Crystal record: NaPdFeF6 (P42nm)

The starting structure is that of LiNiRhF6 (P42nm), with Ni replaced by Fe, Rh replaced by Pd, and Li replaced by Na.

Method
VASP relaxed the atoms and the lattice in PBE+U, with PBE PAW potentials (F, Na_pv, Fe_pv, Pd), a 520 eV cutoff, Gaussian smearing of 0.05 eV, U = 5.3 eV on Fe d and 5×5×2 k-points along the computed cell's own vectors. r2SCAN was run once at that geometry, with no U, from the same starting spins. The spins are collinear and spin–orbit coupling is left out, so no moment has an orbital part. An atom's moment is the part within a sphere round it, so the atoms' moments needn't add up to the cell's. In a test, such moments on V to Ni lay typically 0.2 to 0.4 μB from measured ordered moments. In a test, a search of spin orders like the one below ended with antiparallel spins for three in four known antiferromagnets, and with parallel ones for seven in eight ferromagnets.

Computing times, on virtual CPUs of a shared Intel Xeon server
Method | k-points | Work | Runs | Total CPU time
PBE+U (VASP) | 5×5×2 | 1 cell of 18 atoms, relaxed | 3 | 39 min
r2SCAN (VASP) | 5×5×2 | 1 cell of 18 atoms, fixed geometry | 1 | 96 min
A total includes any relaxation, mostly from another method's geometry, and further runs for band edges, spin states, other properties or references, whose cells and meshes can differ.

The PBE+U formation energy is against the pure elements, each relaxed by the same method but with no U on Fe. It includes the fitted corrections of Wang et al. (2021) that the Materials Project uses: −0.462 eV for each F and −2.256 eV for each Fe. In a test on known compounds, such values lay typically 0.05 eV per atom from measured enthalpies, and over 0.18 in one case of ten. It doesn't show whether the crystal is stable against other compounds.

Results
Net spin moment of the 18-atom cell: PBE+U gives 6.00 μB, r2SCAN gives 6.00 μB
Formation energy: PBE+U gives −2.346 eV/atom
Volume: PBE+U gives 13.67 Å³ per atom

In PBE+U the state given has antiparallel spins that don't cancel, and a gap at the computed k-points. Its spins started with sizes of 5 μB on Fe. The crystal was first relaxed from a start with parallel spins, and one other pattern of signs was then tried at that geometry. The first state is the one given. The other had antiparallel spins that cancel, and lay 26 meV per atom of Fe above it. An order that wasn't tried may lie lower. The relaxation kept the symmetry of the atoms and their starting spins. Any distortions of under 0.02 Å were then averaged out.

Structure
The crystal is tetragonal (P42nm). Its 18-atom cell in JSON:
{"lattice_angstrom": [[4.9904, 0.0, 0.0], [0.0, 4.9904, 0.0], [0.0, 0.0, 9.8826]], "species": ["F", "F", "F", "F", "F", "F", "F", "F", "F", "F", "F", "F", "Na", "Na", "Fe", "Fe", "Pd", "Pd"], "fractional": [[0.1801, 0.8199, 0.5149], [0.8199, 0.1801, 0.5149], [0.3199, 0.3199, 0.0149], [0.6801, 0.6801, 0.0149], [0.2209, 0.7791, 0.1732], [0.7791, 0.2209, 0.1732], [0.2791, 0.2791, 0.6732], [0.7209, 0.7209, 0.6732], [0.8087, 0.1913, 0.8117], [0.1913, 0.8087, 0.8117], [0.6913, 0.6913, 0.3117], [0.3087, 0.3087, 0.3117], [0.5, 0.5, 0.5016], [0.0, 0.0, 0.0016], [0.5, 0.5, 0.168], [0.0, 0.0, 0.668], [0.5, 0.5, 0.8306], [0.0, 0.0, 0.3306]]}

Spin moments in μB, in the same order of atoms:
PBE+U: 0.00 0.00 0.00 0.00 0.00 0.00 0.00 0.00 0.01 0.01 0.01 0.01 0.00 0.00 4.38 4.38 −1.44 −1.44
r2SCAN: 0.03 0.03 0.03 0.03 0.03 0.03 0.03 0.03 0.04 0.04 0.04 0.04 0.00 0.00 4.24 4.24 −1.52 −1.52